Relaxed structures: MgInAl

One point defect at a time was put into MgInAl: In vacancy; Al-on-In antisite. The perfect cell has 54 atoms. Its lattice was held, and the atoms relaxed.

MgInAl (P4/nmm), relaxed in r2SCAN:
{"group": "P4/nmm", "origin": 2, "cell": {"a": 3.094, "c": 13.108}, "sites": [["Al", "2c", 0.25, 0.25, 0.5664], ["In", "2c", 0.25, 0.25, 0.9013], ["Mg", "2c", 0.25, 0.25, 0.2783]]}

MgInAl (P4/nmm), relaxed in PBEsol:
{"group": "P4/nmm", "origin": 2, "cell": {"a": 3.098, "c": 13.045}, "sites": [["Al", "2c", 0.25, 0.25, 0.5667], ["In", "2c", 0.25, 0.25, 0.9022], ["Mg", "2c", 0.25, 0.25, 0.2775]]}

A neutral In vacancy in MgInAl (P4/nmm), 54-atom cell, relaxed in r2SCAN:
53
Lattice="6.5584 -6.5631 0.2486 6.5584 6.5631 0.2486 -0.4965 0 13.0989" pbc="T T T"
In 3.237 0.003 1.302
In 7.608 -4.369 1.484
In 5.428 -2.192 1.523
In 5.417 2.173 1.501
In 7.609 4.38 1.451
In 7.603 -0.027 1.624
In 11.981 0.003 1.633
In 9.779 -2.192 1.688
In 9.792 2.173 1.666
Mg 0.964 -0.003 3.508
Mg 3.136 -2.185 3.683
Mg 3.144 2.181 3.743
Mg 5.33 -4.382 3.826
Mg 5.343 4.378 3.767
Mg 5.315 0 3.908
Mg 7.516 2.199 3.924
Mg 7.51 -2.198 4.066
Mg 9.711 0 4.074
Al 2.948 -0.037 5.738
Al 7.439 -4.537 5.936
Al 5.141 -2.222 5.908
Al 5.257 2.257 5.885
Al 7.441 4.455 5.882
Al 9.733 -2.222 6.082
Al 11.932 -0.037 6.079
Al 7.434 0.076 6.074
Al 9.62 2.257 6.05
Al 2.982 2.119 7.531
Al 5.205 -4.444 7.615
Al 7.376 -2.299 7.596
Al 2.903 -2.142 7.58
Al 0.81 -0.053 7.55
Al 5.049 0.027 7.568
Al 9.699 0.027 7.745
Al 7.372 2.355 7.713
Al 5.279 4.421 7.67
Mg 7.303 0.001 9.538
Mg 5.11 -2.193 9.586
Mg 2.901 -0.001 9.679
Mg 5.099 2.194 9.65
Mg 7.294 -4.39 9.782
Mg 9.486 -2.193 9.752
Mg 9.492 2.194 9.817
Mg 7.289 4.397 9.906
Mg 11.681 -0.001 10.012
In 5.07 -4.413 12.039
In 2.832 -2.174 11.971
In 7.208 -2.18 12.045
In 5.036 -0.01 11.988
In 2.781 2.15 11.953
In 7.206 2.164 12.09
In 5.019 4.389 12.054
In 9.378 -0.01 12.152

A neutral In vacancy in MgInAl (P4/nmm), 54-atom cell, relaxed in PBEsol:
53
Lattice="6.5668 -6.5715 0.2489 6.5668 6.5715 0.2489 -0.4941 0 13.0356" pbc="T T T"
In 3.233 0.002 1.293
In 7.62 4.393 1.441
In 7.618 -4.383 1.479
In 5.434 -2.199 1.482
In 5.42 2.18 1.463
In 9.796 -2.199 1.647
In 7.614 -0.024 1.584
In 12.004 0.002 1.626
In 9.811 2.18 1.629
Mg 0.965 -0.004 3.498
Mg 3.142 -2.188 3.652
Mg 3.149 2.184 3.711
Mg 5.35 4.384 3.735
Mg 5.339 -4.387 3.794
Mg 5.326 0 3.86
Mg 7.527 2.201 3.879
Mg 7.522 -2.2 4.014
Mg 9.724 0 4.027
Al 2.965 -0.036 5.711
Al 5.269 2.254 5.845
Al 7.45 -4.53 5.911
Al 5.157 -2.22 5.87
Al 7.452 4.452 5.853
Al 9.74 -2.22 6.043
Al 7.446 0.073 6.024
Al 9.63 2.254 6.01
Al 11.938 -0.036 6.051
Al 0.813 -0.055 7.511
Al 5.073 0.027 7.549
Al 2.996 2.13 7.504
Al 5.204 -4.441 7.588
Al 7.387 -2.286 7.579
Al 2.916 -2.154 7.551
Al 5.28 4.418 7.641
Al 9.696 0.027 7.725
Al 7.383 2.341 7.691
Mg 7.313 0.001 9.537
Mg 5.117 -2.196 9.57
Mg 2.9 -0.002 9.646
Mg 5.106 2.198 9.631
Mg 7.305 -4.402 9.749
Mg 9.5 -2.196 9.736
Mg 9.505 2.198 9.798
Mg 7.3 4.409 9.874
Mg 11.704 -0.002 9.98
In 2.834 -2.171 11.923
In 2.777 2.145 11.907
In 5.089 -4.427 11.995
In 7.219 -2.18 12.013
In 5.045 -0.007 11.953
In 5.031 4.4 12.006
In 9.391 -0.007 12.117
In 7.217 2.166 12.053

A neutral Al-on-In antisite in MgInAl (P4/nmm), 54-atom cell, relaxed in r2SCAN:
54
Lattice="6.5584 -6.5631 0.2486 6.5584 6.5631 0.2486 -0.4965 0 13.0989" pbc="T T T"
In 3.229 0.002 1.355
In 7.599 -4.372 1.52
In 5.423 -2.174 1.502
In 5.425 2.18 1.506
In 7.598 4.374 1.526
In 7.598 0.004 1.627
In 9.773 -2.172 1.671
In 11.968 0.001 1.692
In 9.77 2.177 1.674
Mg 0.955 0.003 3.562
Mg 3.136 -2.183 3.73
Mg 3.136 2.188 3.724
Mg 5.326 -4.374 3.813
Mg 5.325 4.379 3.823
Mg 5.319 0.002 3.913
Mg 7.506 -2.187 3.996
Mg 7.505 2.191 4.015
Mg 9.692 0.002 4.098
Al 2.971 0.006 5.751
Al 7.437 -4.463 5.92
Al 5.199 -2.231 5.913
Al 5.184 2.23 5.918
Al 7.439 4.478 5.927
Al 9.656 -2.245 6.087
Al 7.416 -0.008 6.09
Al 11.905 0.008 6.097
Al 9.672 2.246 6.09
Al 0.811 0.009 7.527
Al 2.941 -2.121 7.571
Al 5.048 -0.003 7.601
Al 2.929 2.128 7.576
Al 5.242 -4.424 7.659
Al 7.361 -2.318 7.688
Al 7.364 2.314 7.674
Al 5.233 4.433 7.651
Al 9.677 0 7.762
Mg 7.294 0.002 9.584
Mg 5.098 2.195 9.64
Mg 5.097 -2.191 9.651
Mg 2.88 0.002 9.679
Mg 7.284 -4.405 9.846
Mg 9.48 -2.19 9.806
Mg 9.479 2.194 9.8
Mg 7.285 4.409 9.831
Mg 11.688 0.002 9.998
Al 0.639 0.002 11.892
In 5.043 -4.409 12.036
In 2.79 -2.155 11.95
In 5.041 0.003 11.993
In 2.796 2.16 11.952
In 5.048 4.414 12.034
In 7.201 -2.158 12.075
In 7.201 2.164 12.069
In 9.36 0.003 12.151

A neutral Al-on-In antisite in MgInAl (P4/nmm), 54-atom cell, relaxed in PBEsol:
54
Lattice="6.5668 -6.5715 0.2489 6.5668 6.5715 0.2489 -0.4941 0 13.0356" pbc="T T T"
In 3.235 0.002 1.339
In 7.61 -4.376 1.505
In 5.432 -2.175 1.482
In 5.434 2.182 1.486
In 7.609 4.379 1.511
In 7.609 0.005 1.603
In 9.785 -2.173 1.651
In 11.983 0.001 1.677
In 9.782 2.178 1.654
Mg 0.958 0.003 3.535
Mg 3.141 -2.185 3.7
Mg 3.141 2.19 3.693
Mg 5.335 -4.38 3.783
Mg 5.333 4.385 3.794
Mg 5.327 0.002 3.876
Mg 7.517 -2.189 3.959
Mg 7.516 2.193 3.978
Mg 9.706 0.002 4.061
Al 2.979 0.006 5.717
Al 7.448 -4.466 5.887
Al 5.208 -2.232 5.875
Al 5.193 2.231 5.881
Al 7.45 4.482 5.895
Al 9.668 -2.247 6.051
Al 7.427 -0.009 6.054
Al 11.92 0.009 6.065
Al 9.685 2.248 6.054
Al 2.95 -2.126 7.543
Al 0.815 0.01 7.499
Al 2.937 2.133 7.547
Al 5.248 -4.426 7.63
Al 5.059 -0.003 7.574
Al 7.375 2.314 7.646
Al 5.238 4.435 7.621
Al 7.371 -2.318 7.661
Al 9.687 -0.001 7.734
Mg 5.105 -2.193 9.62
Mg 2.886 0.002 9.645
Mg 7.304 0.002 9.563
Mg 5.107 2.197 9.609
Mg 7.295 -4.41 9.813
Mg 9.493 -2.192 9.775
Mg 9.493 2.196 9.769
Mg 7.296 4.414 9.797
Mg 11.705 0.002 9.964
In 2.799 -2.162 11.905
Al 0.641 0.002 11.853
In 2.806 2.167 11.907
In 5.047 -4.412 11.99
In 7.212 -2.159 12.034
In 5.051 0.003 11.952
In 7.212 2.165 12.028
In 5.054 4.416 11.988
In 9.372 0.003 12.11
